Relaxed structures: Ni2CuSn

In Ni2CuSn, every Sn atom was replaced by Ag or In. Each began in the structure of Ni2CuSn, and the atoms and the lattice relaxed within its symmetry.

Ni2CuSn (F-43m), unstable to distortion according to a learned potential, relaxed in LDA (SIESTA):
{"group": "F-43m", "cell": {"a": 5.836}, "sites": [["Cu", "4d", 0.25, 0.25, 0.75], ["Ni", "4b", 0, 0, 0.5], ["Ni", "4c", 0.25, 0.25, 0.25], ["Sn", "4a", 0, 0, 0]]}

Ni2CuAg (F-43m), spin-polarized, unstable to distortion according to a learned potential, relaxed in PBEsol (VASP):
{"group": "F-43m", "cell": {"a": 5.802}, "sites": [["Ag", "4a", 0, 0, 0], ["Cu", "4d", 0.25, 0.25, 0.75], ["Ni", "4b", 0, 0, 0.5], ["Ni", "4c", 0.25, 0.25, 0.25]]}

Ni2CuAg (F-43m), spin-polarized, unstable to distortion according to a learned potential, relaxed in LDA (SIESTA):
{"group": "F-43m", "cell": {"a": 5.73}, "sites": [["Ag", "4a", 0, 0, 0], ["Cu", "4d", 0.25, 0.25, 0.75], ["Ni", "4b", 0, 0, 0.5], ["Ni", "4c", 0.25, 0.25, 0.25]]}

Ni2CuIn (F-43m), unstable to distortion according to a learned potential, relaxed in PBEsol (VASP):
{"group": "F-43m", "cell": {"a": 5.902}, "sites": [["Cu", "4d", 0.25, 0.25, 0.75], ["In", "4a", 0, 0, 0], ["Ni", "4b", 0, 0, 0.5], ["Ni", "4c", 0.25, 0.25, 0.25]]}

Ni2CuIn (F-43m), unstable to distortion according to a learned potential, relaxed in LDA (SIESTA):
{"group": "F-43m", "cell": {"a": 5.826}, "sites": [["Cu", "4d", 0.25, 0.25, 0.75], ["In", "4a", 0, 0, 0], ["Ni", "4b", 0, 0, 0.5], ["Ni", "4c", 0.25, 0.25, 0.25]]}

Ni2CuAg (F-43m), held on the lattice of Ni2CuSn, spin-polarized, relaxed in r2SCAN (VASP):
{"group": "F-43m", "cell": {"a": 5.933}, "sites": [["Ag", "4a", 0, 0, 0], ["Cu", "4d", 0.25, 0.25, 0.75], ["Ni", "4b", 0, 0, 0.5], ["Ni", "4c", 0.25, 0.25, 0.25]]}

Ni2CuAg (F-43m), held on the lattice of Ni2CuSn, spin-polarized, relaxed in PBEsol (VASP):
{"group": "F-43m", "cell": {"a": 5.909}, "sites": [["Ag", "4a", 0, 0, 0], ["Cu", "4d", 0.25, 0.25, 0.75], ["Ni", "4b", 0, 0, 0.5], ["Ni", "4c", 0.25, 0.25, 0.25]]}

Ni2CuAg (F-43m), held on the lattice of Ni2CuSn, spin-polarized, relaxed in LDA (SIESTA):
{"group": "F-43m", "cell": {"a": 5.835}, "sites": [["Ag", "4a", 0, 0, 0], ["Cu", "4d", 0.25, 0.25, 0.75], ["Ni", "4b", 0, 0, 0.5], ["Ni", "4c", 0.25, 0.25, 0.25]]}
